Relaxed structures: Mo

In pure Mo, every Mo atom was replaced by Ta or W. Each began in the structure of Mo, and the atoms and the lattice relaxed within its symmetry.

W (Im-3m), relaxed in AM05 (VASP):
{"group": "Im-3m", "cell": {"a": 3.151}, "sites": [["W", "2a", 0, 0, 0]]}
